Relaxed structures: ZnCO3

Biaxial strain was applied to ZnCO3 in the (0001) plane. Positive strain is tensile. The atoms and the rest of the lattice relaxed, so that the only stress is the imposed one.

ZnCO3 (R-3c), +0.75% biaxial strain in the (0001) plane, relaxed in PBEsol (VASP):
{"group": "R-3c", "cell": {"a": 4.7, "c": 14.765}, "sites": [["C", "6a", 0, 0, 0.25], ["O", "18e", 0, 0.2755, 0.75], ["Zn", "6b", 0, 0, 0]]}

ZnCO3 (R-3c), +1.5% biaxial strain in the (0001) plane, relaxed in PBEsol (VASP):
{"group": "R-3c", "cell": {"a": 4.735, "c": 14.653}, "sites": [["C", "6a", 0, 0, 0.25], ["O", "18e", 0, 0.2737, 0.25], ["Zn", "6b", 0, 0, 0]]}

ZnCO3 (R-3c), +2.25% biaxial strain in the (0001) plane, relaxed in PBEsol (VASP):
{"group": "R-3c", "cell": {"a": 4.77, "c": 14.547}, "sites": [["C", "6a", 0, 0, 0.25], ["O", "18e", 0, 0.272, 0.75], ["Zn", "6b", 0, 0, 0]]}

ZnCO3 (R-3c), +2.25% biaxial strain in the (0001) plane, other dimensions held, relaxed in PBEsol (VASP):
{"group": "R-3c", "cell": {"a": 4.77, "c": 14.88}, "sites": [["C", "6a", 0, 0, 0.25], ["O", "18e", 0, 0.2723, 0.75], ["Zn", "6b", 0, 0, 0]]}
